Relaxed structures: CoNi3Al4

Biaxial strain was applied to CoNi3Al4 in the (001) plane. Positive strain is tensile. The atoms and the rest of the lattice relaxed, so that the only stress is the imposed one.

CoNi3Al4 (P4/mmm), relaxed in PBEsol (VASP):
{"group": "P4/mmm", "cell": {"a": 4.039, "c": 5.701}, "sites": [["Al", "4i", 0, 0.5, 0.2519], ["Co", "1b", 0, 0, 0.5], ["Ni", "1a", 0, 0, 0], ["Ni", "1c", 0.5, 0.5, 0], ["Ni", "1d", 0.5, 0.5, 0.5]]}

CoNi3Al4 (P4/mmm), -1.5% biaxial strain in the (001) plane, relaxed in PBEsol (VASP):
{"group": "P4/mmm", "cell": {"a": 3.978, "c": 5.831}, "sites": [["Al", "4i", 0, 0.5, 0.2519], ["Co", "1b", 0, 0, 0.5], ["Ni", "1a", 0, 0, 0], ["Ni", "1c", 0.5, 0.5, 0], ["Ni", "1d", 0.5, 0.5, 0.5]]}

CoNi3Al4 (P4/mmm), -0.75% biaxial strain in the (001) plane, relaxed in PBEsol (VASP):
{"group": "P4/mmm", "cell": {"a": 4.009, "c": 5.763}, "sites": [["Al", "4i", 0, 0.5, 0.2519], ["Co", "1b", 0, 0, 0.5], ["Ni", "1a", 0, 0, 0], ["Ni", "1c", 0.5, 0.5, 0], ["Ni", "1d", 0.5, 0.5, 0.5]]}

CoNi3Al4 (P4/mmm), +0.75% biaxial strain in the (001) plane, relaxed in PBEsol (VASP):
{"group": "P4/mmm", "cell": {"a": 4.069, "c": 5.646}, "sites": [["Al", "4i", 0, 0.5, 0.2519], ["Co", "1b", 0, 0, 0.5], ["Ni", "1a", 0, 0, 0], ["Ni", "1c", 0.5, 0.5, 0], ["Ni", "1d", 0.5, 0.5, 0.5]]}

CoNi3Al4 (P4/mmm), +1.5% biaxial strain in the (001) plane, relaxed in PBEsol (VASP):
{"group": "P4/mmm", "cell": {"a": 4.099, "c": 5.595}, "sites": [["Al", "4i", 0, 0.5, 0.2519], ["Co", "1b", 0, 0, 0.5], ["Ni", "1a", 0, 0, 0], ["Ni", "1c", 0.5, 0.5, 0], ["Ni", "1d", 0.5, 0.5, 0.5]]}

CoNi3Al4 (P4/mmm), +1.5% biaxial strain in the (001) plane, other dimensions held, relaxed in PBEsol (VASP):
{"group": "P4/mmm", "cell": {"a": 4.099, "c": 5.701}, "sites": [["Al", "4i", 0, 0.5, 0.252], ["Co", "1b", 0, 0, 0.5], ["Ni", "1a", 0, 0, 0], ["Ni", "1c", 0.5, 0.5, 0], ["Ni", "1d", 0.5, 0.5, 0.5]]}
